Relaxed structures: Zn2Ge

In Zn2Ge, every Ge atom was replaced by Si or Bi. Each began in the structure of Zn2Ge, and the atoms and the lattice relaxed within its symmetry.

Zn2Si (I41/amd), held on the lattice of Zn2Ge, relaxed in PBEsol:
{"group": "I4_1/amd", "origin": 2, "cell": {"a": 5.152, "c": 7.286}, "sites": [["Si", "4b", 0, 0.25, 0.375], ["Zn", "8c", 0, 0, 0]]}
